Relaxed structures: InAs

In InAs, one In atom in 27 was replaced by Co, Sb or Au. All runs used one cell of 54 atoms, in which the atoms and the lattice relaxed.

Co substituting for In in InAs (Fm-3m), 1 in 27, relaxed in r2SCAN:
{"group": "Fm-3m", "cell": {"a": 17.007}, "sites": [["As", "4b", 0, 0, 0.5], ["As", "24e", 0, 0, 0.142], ["As", "32f", 0.1669, 0.1669, 0.1669], ["As", "48i", 0, 0.1666, 0.3334], ["Co", "4a", 0, 0, 0], ["In", "24e", 0, 0, 0.3373], ["In", "32f", 0.1665, 0.1665, 0.3335], ["In", "48h", 0, 0.1665, 0.1665]]}

Co substituting for In in InAs (Fm-3m), 1 in 27, relaxed in PBEsol:
{"group": "Fm-3m", "cell": {"a": 16.911}, "sites": [["As", "4b", 0, 0, 0.5], ["As", "24e", 0, 0, 0.1402], ["As", "32f", 0.167, 0.167, 0.167], ["As", "48i", 0, 0.1667, 0.3333], ["Co", "4a", 0, 0, 0], ["In", "24e", 0, 0, 0.3363], ["In", "32f", 0.1663, 0.1663, 0.3337], ["In", "48h", 0, 0.1668, 0.1668]]}

Sb substituting for In in InAs (Fm-3m), 1 in 27, relaxed in r2SCAN:
{"group": "Fm-3m", "cell": {"a": 17.067}, "sites": [["As", "4b", 0, 0, 0.5], ["As", "24e", 0, 0, 0.1664], ["As", "32f", 0.1666, 0.1666, 0.1666], ["As", "48i", 0, 0.1668, 0.3332], ["In", "24e", 0, 0, 0.3349], ["In", "32f", 0.1667, 0.1667, 0.3333], ["In", "48h", 0, 0.1669, 0.1669], ["Sb", "4a", 0, 0, 0]]}

Sb substituting for In in InAs (Fm-3m), 1 in 27, relaxed in PBEsol:
{"group": "Fm-3m", "cell": {"a": 16.96}, "sites": [["As", "4b", 0, 0, 0.5], ["As", "24e", 0, 0, 0.1667], ["As", "32f", 0.1667, 0.1667, 0.1667], ["As", "48i", 0, 0.1667, 0.3333], ["In", "24e", 0, 0, 0.3345], ["In", "32f", 0.1667, 0.1667, 0.3333], ["In", "48h", 0, 0.1668, 0.1668], ["Sb", "4a", 0, 0, 0]]}

Au substituting for In in InAs (Fm-3m), 1 in 27, relaxed in r2SCAN:
{"group": "Fm-3m", "cell": {"a": 17.019}, "sites": [["As", "4b", 0, 0, 0.5], ["As", "24e", 0, 0, 0.1584], ["As", "32f", 0.167, 0.167, 0.167], ["As", "48i", 0, 0.167, 0.333], ["Au", "4a", 0, 0, 0], ["In", "24e", 0, 0, 0.3333], ["In", "32f", 0.1665, 0.1665, 0.3335], ["In", "48h", 0, 0.1667, 0.1667]]}

Au substituting for In in InAs (Fm-3m), 1 in 27, relaxed in PBEsol:
{"group": "Fm-3m", "cell": {"a": 16.923}, "sites": [["As", "4b", 0, 0, 0.5], ["As", "24e", 0, 0, 0.157], ["As", "32f", 0.1669, 0.1669, 0.1669], ["As", "48i", 0, 0.1669, 0.3331], ["Au", "4a", 0, 0, 0], ["In", "24e", 0, 0, 0.3326], ["In", "32f", 0.1665, 0.1665, 0.3335], ["In", "48h", 0, 0.1668, 0.1668]]}
